Crystal record: Au2PdSn3 (R-3c)

Au2PdSn3 was built from Au2CuSn3 (R-3c; itself made from AuSn by substitution) by replacing Cu by Pd.

The DFT code relaxed the cell in PBEsol, with the DFT code's soft PAW datasets, plane waves to 420 eV, Gaussian smearing of 0.1 eV. A copy was also relaxed with the machine-learned potential SevenNet-0.

Computing times, on virtual CPUs of a shared Intel Xeon (Granite Rapids) server
Method | k-points | One run
PBEsol | 5×5×5 | 78 s on 1 CPU
SevenNet-0 | n/a | under 1 s on 1 CPU
One run is the wall time to compute the 12-atom cell from scratch, at fixed geometry with those k-points, plus any analysis of its bands, orbitals and charges, which differs between methods.

The density of states is a broadened average over interpolated bands, and can be 20% or more from the value at the Fermi level itself. PBEsol: This metal's shear constants change too much with the k-mesh or smearing to give.

The crystal is trigonal, R-3c (No. 167, hexagonal axes), with a = 7.281 Å, c = 16.780 Å. Its sites are Pd 6b (0, 0, 0); Sn 18e (0, 0.3435, 1/4); Au 12c (0, 0, 0.1678).

Property | Method and value
Formation energy (eV/atom) | PBEsol gives −0.330, SevenNet-0 gives −0.299
Volume per atom (Å³) | PBEsol gives 21.40, SevenNet-0 gives 22.79
Bulk modulus (GPa) | PBEsol gives 100, SevenNet-0 gives 72
Density of states within 0.4 eV of E_F (states/eV per atom) | PBEsol gives 0.34
Highest phonon at Γ (cm⁻¹) | PBEsol gives 181, SevenNet-0 gives 133

It has no band gap in PBEsol.

At 0 K, PBEsol finds no imaginary vibration at the zone centre.